Relaxed structures: TaNbWP3

One point defect at a time was put into TaNbWP3: Nb-on-Ta antisite; W vacancy; P-on-W antisite. The perfect cell has 24 atoms. Its lattice was held, and the atoms relaxed.

TaNbWP3 (P3m1), relaxed in PBE (VASP):
{"group": "P3m1", "cell": {"a": 3.297, "c": 9.868}, "sites": [["Nb", "1a", 0, 0, 0.1637], ["P", "1c", "2/3", "1/3", 0.3332], ["P", "1c", "2/3", "1/3", 0.6724], ["P", "1c", "2/3", "1/3", 0.9945], ["Ta", "1a", 0, 0, 0.5028], ["W", "1a", 0, 0, 0.8333]]}

A neutral Nb-on-Ta antisite in TaNbWP3 (P3m1), 24-atom cell, relaxed in PBE (VASP):
{"group": "P3m1", "cell": {"a": 6.594, "c": 9.868}, "sites": [["Nb", "1a", 0, 0, 0.4969], ["Nb", "1a", 0, 0, 0.8363], ["Nb", "3d", 0, 0.5, 0.8363], ["P", "1b", "1/3", "2/3", 0.0057], ["P", "1b", "1/3", "2/3", 0.3277], ["P", "1b", "1/3", "2/3", 0.6665], ["P", "3d", 0.3331, 0.1666, 0.3275], ["P", "3d", 0.3332, 0.1666, 0.6669], ["P", "3d", 0.3334, 0.1667, 0.0055], ["Ta", "3d", 0.5003, 0.0006, 0.4972], ["W", "1a", 0, 0, 0.1667], ["W", "3d", 0.5003, 0.0006, 0.1667]]}

A neutral W vacancy in TaNbWP3 (P3m1), 24-atom cell, relaxed in PBE (VASP):
{"group": "P3m1", "cell": {"a": 6.594, "c": 9.868}, "sites": [["Nb", "1a", 0, 0, 0.84], ["Nb", "3d", 0.5019, 0.0039, 0.8385], ["P", "1b", "1/3", "2/3", 0.011], ["P", "1b", "1/3", "2/3", 0.3226], ["P", "1b", "1/3", "2/3", 0.6667], ["P", "3d", 0.3236, 0.1618, 0.325], ["P", "3d", 0.3237, 0.1619, 0.008], ["P", "3d", 0.3363, 0.1682, 0.6669], ["Ta", "1a", 0, 0, 0.4934], ["Ta", "3d", 0.5021, 0.0043, 0.4948], ["W", "3d", 0.0001, 0.5, 0.1667]]}

A neutral P-on-W antisite in TaNbWP3 (P3m1), 24-atom cell, relaxed in PBE (VASP):
{"group": "P3m1", "cell": {"a": 6.594, "c": 9.868}, "sites": [["Nb", "1b", "1/3", "2/3", 0.8336], ["Nb", "3d", 0.3347, 0.1673, 0.8371], ["P", "1b", "1/3", "2/3", 0.1126], ["P", "1c", "2/3", "1/3", 0.0147], ["P", "1c", "2/3", "1/3", 0.3294], ["P", "1c", "2/3", "1/3", 0.6686], ["P", "3d", 0.1627, 0.3254, 0.0081], ["P", "3d", 0.1658, 0.3315, 0.6689], ["P", "3d", 0.1715, 0.343, 0.3295], ["Ta", "1b", "1/3", "2/3", 0.4983], ["Ta", "3d", 0.3267, 0.1633, 0.4984], ["W", "3d", 0.3328, 0.1664, 0.1723]]}
